Relaxed structures: TaMoN2

One point defect at a time was put into TaMoN2: Mo vacancy (site 1 of 2); Mo vacancy (site 2 of 2); Ta vacancy (site 1 of 2). The perfect cell has 32 atoms. Its lattice was held, and the atoms relaxed.

A neutral Mo vacancy (site 1 of 2) in TaMoN2 (P3m1), 32-atom cell, relaxed in PBE (VASP):
{"group": "P3m1", "cell": {"a": 5.801, "c": 11.556}, "sites": [["Mo", "1a", 0, 0, 0.9847], ["Mo", "3d", 0.5012, 0.0024, 0.7533], ["Mo", "3d", 0.5082, 0.0164, 0.9972], ["N", "1b", "1/3", "2/3", 0.6382], ["N", "1b", "1/3", "2/3", 0.8707], ["N", "1c", "2/3", "1/3", 0.1262], ["N", "1c", "2/3", "1/3", 0.3739], ["N", "3d", 0.166, 0.3319, 0.3725], ["N", "3d", 0.1671, 0.3342, 0.1229], ["N", "3d", 0.3338, 0.1669, 0.8729], ["N", "3d", 0.3427, 0.1713, 0.628], ["Ta", "1a", 0, 0, 0.2469], ["Ta", "1a", 0, 0, 0.516], ["Ta", "3d", 0.0016, 0.5008, 0.5026], ["Ta", "3d", 0.0016, 0.5008, 0.2473]]}

A neutral Mo vacancy (site 2 of 2) in TaMoN2 (P3m1), 32-atom cell, relaxed in PBE (VASP):
{"group": "P3m1", "cell": {"a": 5.801, "c": 11.556}, "sites": [["Mo", "1a", 0, 0, 0.7611], ["Mo", "3d", 0.0228, 0.5114, 0.0006], ["Mo", "3d", 0.5032, 0.0063, 0.7549], ["N", "1b", "1/3", "2/3", 0.6349], ["N", "1b", "1/3", "2/3", 0.8692], ["N", "1c", "2/3", "1/3", 0.1182], ["N", "1c", "2/3", "1/3", 0.3725], ["N", "3d", 0.1664, 0.3329, 0.3699], ["N", "3d", 0.1715, 0.343, 0.1226], ["N", "3d", 0.3325, 0.1662, 0.6341], ["N", "3d", 0.339, 0.1695, 0.8711], ["Ta", "1a", 0, 0, 0.2391], ["Ta", "1a", 0, 0, 0.5012], ["Ta", "3d", 0.0005, 0.5002, 0.2461], ["Ta", "3d", 0.5001, 0.0002, 0.5023]]}

A neutral Ta vacancy (site 1 of 2) in TaMoN2 (P3m1), 32-atom cell, relaxed in PBE (VASP):
{"group": "P3m1", "cell": {"a": 5.801, "c": 11.556}, "sites": [["Mo", "1a", 0, 0, 0.0113], ["Mo", "1a", 0, 0, 0.7525], ["Mo", "3d", 0.007, 0.5035, 0.0003], ["Mo", "3d", 0.5012, 0.0025, 0.7529], ["N", "1b", "1/3", "2/3", 0.6329], ["N", "1b", "1/3", "2/3", 0.8699], ["N", "1c", "2/3", "1/3", 0.1274], ["N", "1c", "2/3", "1/3", 0.3682], ["N", "3d", 0.1696, 0.3391, 0.1213], ["N", "3d", 0.1729, 0.3458, 0.3753], ["N", "3d", 0.3313, 0.1657, 0.6337], ["N", "3d", 0.3336, 0.1668, 0.8692], ["Ta", "1a", 0, 0, 0.4857], ["Ta", "3d", 0.0105, 0.5053, 0.2476], ["Ta", "3d", 0.5005, 0.001, 0.5015]]}
